Crystal record: Na4TeSeO6 (P3)

This crystal was built from Na2TeO3 (P321; itself made from Cs2TeO3 by substitution) by replacing 50% of the Te by Se in an ordered pattern.

Structure relaxed by PBEsol in the program Quantum ESPRESSO. Also run on that structure: the hybrid HSE06@PBE (GPAW). Relaxed separately: the machine-learned potential MACE-MPA-0+D3(BJ).

Computing times, on virtual CPUs of a shared server
Method | k-points | One run
PBEsol (Quantum ESPRESSO) | 5×5×4 | 3.1 min on 4 CPUs
r2SCAN (VASP) | 5×5×4 | not given
HSE06@PBE (GPAW) | 3×3×2 | not given
MACE-MPA-0+D3(BJ) | n/a | under 1 s on 1 CPU
One run is the wall time to compute the 12-atom cell from scratch, at fixed geometry with those k-points, plus any analysis of its bands, orbitals and charges, which differs between methods.

A machine-learned potential finds that this structure, once disturbed, distorts and gains at least 7 meV per atom. Spin-orbit coupling is left out of the properties listed below, though the crystal holds Te.

Method | Band gap (eV) | Formation energy (eV/atom) | Volume per atom (Å³) | Harmonic-mean electron mass (m_e)
PBEsol | 3.46 | −1.430 | 14.78 | 1.158
HSE06@PBE | 4.78 | n/a | n/a | n/a
MACE-MPA-0+D3(BJ) | n/a | −1.645 | 14.58 | n/a

In PBEsol the gap is indirect; the valence edge is mainly O p. Local-orbital PBE in the program CP2K has no result, as it failed a test of convergence.

At 0 K, MACE-MPA-0+D3(BJ) finds it unstable against strain.

{"space_group": "P3 (No. 143)", "abc_angstrom": [5.665, 5.665, 6.382], "angles": [90, 90, 120], "sites": [["O", "3d", 0.281, 0.3525, 0.7323], ["O", "3d", 0.3706, 0.2778, 0.2608], ["Na", "1a", 0, 0, 0.9923], ["Na", "1c", 0.6667, 0.3333, 0.6233], ["Na", "1b", 0.3333, 0.6667, 0.3874], ["Na", "1a", 0, 0, 0.4991], ["Se", "1c", 0.6667, 0.3333, 0.1458], ["Te", "1b", 0.3333, 0.6667, 0.8728]]}